Crystal record: SrMgAu2In2 (P-3m1)

This crystal was modelled from SrMgAu2Ga2 (P-3m1) by replacing Ga by In.

Structure relaxed by r2SCAN in a DFT program. Relaxed separately: the hybrid HSE06, PBEsol and the hybrid HSEsol+SOC.

Computing times, on virtual CPUs of a shared AMD EPYC server
Method | k-points | One run
r2SCAN | 11×11×6 | 66 s on 1 CPU
PBEsol | 11×11×6 | 37 s on 1 CPU
r2SCAN+SOC | 11×11×6 | 60 s on 2 CPUs
HSEsol+SOC | 9×9×5 | 2.2 min on 16 CPUs
HSE06 | 9×9×5 | 39 s on 8 CPUs
One run is the wall time to compute the 6-atom cell from scratch, at fixed geometry with those k-points, plus any analysis of its bands, orbitals and charges, which differs between methods.

HSE06 tends to make a metal's bands too wide and its moments too large, so a GGA is often nearer to measurement. HSEsol+SOC tends to make a metal's bands too wide and its moments too large, so a GGA is often nearer to measurement. HSEsol is HSE06's screened hybrid on PBEsol in place of PBE. The density of states is a broadened average over interpolated bands, and can be 20% or more from the value at the Fermi level itself.

Property | Method and value
Formation energy (eV/atom) | r2SCAN gives −0.591, HSE06 gives −0.540, PBEsol gives −0.530
Volume per atom (Å³) | r2SCAN gives 24.30, HSE06 gives 24.48, PBEsol gives 23.60, HSEsol+SOC gives 23.49
Bulk modulus (GPa) | HSE06 gives 55, PBEsol gives 59
Density of states at E_F (states/eV per atom) | r2SCAN gives 0.36, HSE06 gives 0.33, PBEsol gives 0.40, HSEsol+SOC gives 0.34
Shear modulus (GPa) | HSE06 gives 19, PBEsol gives 21
Debye temperature from elasticity (K) | HSE06 gives 173, PBEsol gives 183
Highest phonon at Γ (cm⁻¹) | r2SCAN gives 189, HSE06 gives 189, PBEsol gives 190

It has no band gap in r2SCAN, and the states at the Fermi level are mainly In p. It has none in HSEsol+SOC or HSE06 either. The machine-learned potential SevenNet-0 disagrees on the Debye temperature from elasticity, giving 109 K.

At 0 K, r2SCAN finds no imaginary vibration at the zone centre.

data_SrMgAu2In2
_symmetry_space_group_name_H-M 'P-3m1'
_symmetry_Int_Tables_number 164
_cell_length_a 4.711
_cell_length_b 4.711
_cell_length_c 7.588
_cell_angle_alpha 90
_cell_angle_beta 90
_cell_angle_gamma 120
loop_
_atom_site_label
_atom_site_fract_x
_atom_site_fract_y
_atom_site_fract_z
Mg1 0 0 0.5
In1 0.6667 0.3333 0.297
Sr1 0 0 0
Au1 0.3333 0.6667 0.3085